Crystal record: Ti2CrCoPt2Al2 (Pmmm)

This crystal was derived from Ti2CrCoPt2Al2 (P-4m2) by rearranging the Al and Ti atoms into a pattern of space group Pmmm.

Quantum ESPRESSO relaxed the cell in PBEsol, with GBRV 1.5 ultrasoft PBEsol pseudopotentials, cutoffs of 45 Ry for the orbitals and 360 Ry for the density, and Gaussian smearing of 0.1 eV. That geometry also served for v2-sregTM (VASP). A copy was also relaxed with the machine-learned potential PET-OMat-S.

Computing times, on virtual CPUs of a shared Intel Xeon server
Method | k-points | One run
PBEsol (Quantum ESPRESSO) | 9×9×6 | 4.2 min on 16 CPUs
r2SCAN (VASP) | 9×9×6 | not given
v2-sregTM (VASP) | 9×9×6 | not given
PET-OMat-S | n/a | under 1 s on 1 CPU
PBEsol+DMFT (w2dynamics) | 8×8×6 | not given
One run is the wall time to compute the 8-atom cell from scratch, at fixed geometry with those k-points, plus any analysis of its bands, orbitals and charges, which differs between methods. DMFT's k-points and times are for primitive cells, which can have fewer atoms, and one run covers its bands and all the iterations of its loop.

v2-sregTM is a simplified and regularised form of Tao and Mo's meta-GGA. The density of states is a broadened average over interpolated bands, and can be 20% or more from the value at the Fermi level itself. The spins were started parallel, and another order may lie lower.

The crystal is orthorhombic (Pmmm). Its primitive cell in JSON:
{"lattice_angstrom": [[4.1564, 0.0, 0.0], [0.0, 0.0, -4.2769], [0.0, 6.1067, 0.0]], "species": ["Al", "Al", "Ti", "Ti", "Cr", "Co", "Pt", "Pt"], "fractional": [[0.0, 0.5, 0.7456], [0.0, 0.5, 0.2544], [0.5, 0.0, 0.2441], [0.5, 0.0, 0.7559], [0.0, 0.0, 0.0], [0.5, 0.5, 0.5], [0.5, 0.5, 0.0], [0.0, 0.0, 0.5]]}

Formation energy (eV/atom): PBEsol gives −0.646, PET-OMat-S gives −0.650
Spin moment per atom (μB): PBEsol gives 0.08, v2-sregTM gives 0.13
Volume per atom (Å³): PBEsol gives 13.57, PET-OMat-S gives 14.14
Bulk modulus (GPa): PET-OMat-S gives 172
Density of states at E_F (states/eV per atom): PBEsol gives 0.45, v2-sregTM gives 0.33

It has no band gap in PBEsol. Dynamical mean-field theory (PBEsol+DMFT in w2dynamics; U = 7.3 eV and J = 0.88 eV on Co d; U = 4.5 eV and J = 0.7 eV on Cr d; U = 3.7 eV and J = 0.57 eV on Ti d) describes the paramagnet at 600 K. Such results depend on U and J. The paramagnet is a Fermi liquid. It has a mass enhancement of 1.5 and no large unscreened d moment.

At 0 K, PET-OMat-S finds no imaginary vibration in a supercell of 64 atoms.